SrScAs (I4/mmm)

The starting structure is a calculated one from the Alexandria database (agm002354435).

r2SCAN: meta-GGA DFT (our DFT code), gave the structure
HSE06: hybrid DFT (our DFT code), at the r2SCAN geometry
PBEsol: plane-wave DFT (our DFT code), relaxed for itself
MACE-MPA-0: machine-learned potential, relaxed for itself

Computing times, on virtual CPUs of a shared AMD EPYC server
Method | k-points | One run
r2SCAN (our DFT code) | 9×9×9 | 52 s on 1 CPU
r2SCAN (VASP) | 9×9×9 | not given
PBEsol (our DFT code) | 9×9×9 | 37 s on 1 CPU
r2SCAN+SOC (our DFT code) | 9×9×9 | 65 s on 2 CPUs
HSE06 (our DFT code) | 9×9×9 | 48 s on 12 CPUs
MACE-MPA-0 | n/a | under 1 s on 1 CPU
One run is the wall time to compute the 6-atom cell from scratch, at fixed geometry with those k-points, plus any analysis of its bands, orbitals and charges, which differs between methods.

HSE06 tends to make a metal's bands too wide and its moments too large, so a GGA is often nearer to measurement. The density of states is a broadened average over interpolated bands, and can be 20% or more from the value at the Fermi level itself.

Property | Method and value
Formation energy (eV/atom) | r2SCAN gives −1.073, PBEsol gives −0.944, MACE-MPA-0 gives −0.909
Volume per atom (Å³) | r2SCAN gives 26.20, PBEsol gives 25.32, MACE-MPA-0 gives 26.59
Bulk modulus (GPa) | PBEsol gives 52, MACE-MPA-0 gives 32
Density of states at E_F (states/eV per atom) | r2SCAN gives 1.07, HSE06 gives 0.80, PBEsol gives 1.22
Shear modulus (GPa) | PBEsol gives 32, MACE-MPA-0 gives 24
Debye temperature from elasticity (K) | PBEsol gives 297, MACE-MPA-0 gives 262
Highest phonon at Γ (cm⁻¹) | PBEsol gives 248, MACE-MPA-0 gives 172

It has no band gap in r2SCAN, and the states at the Fermi level are mainly Sc d. It has none in HSE06 either.

At 0 K, PBEsol finds no imaginary vibration at the zone centre.

The crystal is tetragonal, I4/mmm (No. 139), with a = 4.425 Å, c = 16.060 Å. Its sites are Sc 4c (0, 1/2, 0); As 4e (0, 0, 0.3816); Sr 4e (0, 0, 0.1740).